Relaxed structures: MoGeSi

The amount of W in MoGeSi was varied, by putting it in place of one Mo atom in cells of 36, 24 and 12 atoms. In each cell the atoms and the lattice relaxed.

W substituting for Mo in MoGeSi (Cmcm), 8.33% W, relaxed in PBE (GPAW):
{"group": "Imm2", "cell": {"a": 9.269, "b": 13.926, "c": 8.074}, "sites": [["Ge", "2a", 0, 0, 0.7119], ["Ge", "2b", 0, 0.5, 0.2119], ["Ge", "4c", 0.2494, 0, 0.5388], ["Ge", "4d", 0, 0.1667, 0.2115], ["Ge", "4d", 0, 0.3328, 0.7111], ["Ge", "8e", 0.25, 0.1666, 0.0385], ["Mo", "2a", 0, 0, 0.3707], ["Mo", "4c", 0.2497, 0, 0.8792], ["Mo", "4d", 0, 0.1668, 0.8708], ["Mo", "4d", 0, 0.3333, 0.3707], ["Mo", "8e", 0.2498, 0.1668, 0.3793], ["Si", "2a", 0, 0, 0.0386], ["Si", "2b", 0, 0.5, 0.5386], ["Si", "4c", 0.25, 0, 0.2114], ["Si", "4d", 0, 0.1666, 0.5384], ["Si", "4d", 0, 0.3334, 0.0384], ["Si", "8e", 0.2499, 0.3333, 0.2115], ["W", "2b", 0, 0.5, 0.8705]]}

W substituting for Mo in MoGeSi (Cmcm), 12.5% W, relaxed in PBE (GPAW):
24
Lattice="-4.6427 0 -4.6362 4.6427 0 -4.6362 0 -8.0733 4.6362" pbc="T T T"
Mo 0 -6.02 -5.795
Si 0.003 -3.338 -5.795
Mo -2.321 -1.984 -5.795
W 2.321 -1.982 -5.795
Ge -0.007 -0.695 -5.795
Ge 0 -7.374 -3.477
Si 0 -4.736 -3.477
Ge -2.321 -3.34 -3.483
Ge 2.321 -3.34 -3.471
Mo 0 -2.054 -3.477
Si -2.321 -0.698 -3.475
Si 2.321 -0.698 -3.479
Si -2.321 -7.373 -1.159
Si 2.321 -7.375 -1.159
Mo 0 -6.02 -1.159
Ge -2.321 -4.738 -1.159
Ge 2.321 -4.738 -1.159
Si -0.003 -3.338 -1.159
Ge 0.007 -0.695 -1.159
Ge 0 -7.374 1.159
Mo -2.321 -6.09 1.158
Mo 2.321 -6.09 1.16
Si 0 -4.736 1.159
Mo 0 -2.054 1.159

W substituting for Mo in MoGeSi (Cmcm), 25% W, relaxed in PBE (GPAW):
12
Lattice="4.644 0 0 2.322 4.0375 0 0 0 9.2748" pbc="T T T"
Ge 4.644 0.696 1.151
Mo 2.322 1.983 1.156
Si 4.644 3.34 1.159
Si 2.322 0.701 3.478
W 4.644 2.056 3.478
Ge 2.322 3.345 3.478
Ge 4.644 0.696 5.805
Mo 2.322 1.983 5.8
Si 4.644 3.34 5.798
Si 2.322 0.697 8.115
Mo 4.644 2.053 8.115
Ge 2.322 3.335 8.115
